Crystal record: Ta3VO10 (Pmm2)

Ta3VO10 was built from Ta3NbO10 (Pmm2; itself made from Ta2O5 by substitution) by replacing Nb by V.

How was it computed?
Structure relaxed by PBE in the program GPAW. Also run on that structure: PBE+U (VASP; U = 4 eV on V d). Relaxed separately: the machine-learned potential PET-OMat-S.

Computing times, on virtual CPUs of a shared server
Method | k-points | One run
PBE (GPAW) | 6×3×4 | 3 min on 6 CPUs
PBE+U (VASP) | 6×3×4 | not given
PET-OMat-S | n/a | under 1 s on 1 CPU
One run is the wall time to compute the 14-atom cell from scratch, at fixed geometry with those k-points, plus any analysis of its bands, orbitals and charges, which differs between methods.

A machine-learned potential finds that this structure, once disturbed, distorts and gains at least 32 meV per atom.

Where are the atoms?
The crystal is orthorhombic (Pmm2). Its primitive cell in fractional coordinates:
a, b, c = 3.789, 7.411, 6.194 Å; α, β, γ = 90°, 90°, 90°
O 0.5 0.7172 0.0382
O 0.5 0.2828 0.0382
O 0.5 0.5 0.5427
O 0.5 0 0.4262
O 0 0.6904 0.3393
O 0 0.5 0.846
O 0 0.1656 0.7099
O 0 0.3096 0.3393
O 0 0 0.1164
O 0 0.8344 0.7099
V 0 0.5 0.5114
Ta 0 0.7444 0.9944
Ta 0 0.2556 0.9944
Ta 0 0 0.4677

V has 5 O at 1.77 to 2.07 Å.

What does the calculation predict?
Band gap (eV): PBE gives 1.04, PBE+U gives 1.18
Formation energy (eV/atom): PBE gives −2.559
Volume per atom (Å³): PBE gives 12.42, PET-OMat-S gives 12.46
Harmonic-mean electron mass (m_e): PBE gives 1.052, PBE+U gives 1.038

In PBE the gap is indirect; the valence edge is mainly O p; the conduction edge is mainly V d and Ta d.

What is known of its stability?
At 0 K, PET-OMat-S finds it unstable, with imaginary vibration at the zone centre (down to 450i cm⁻¹).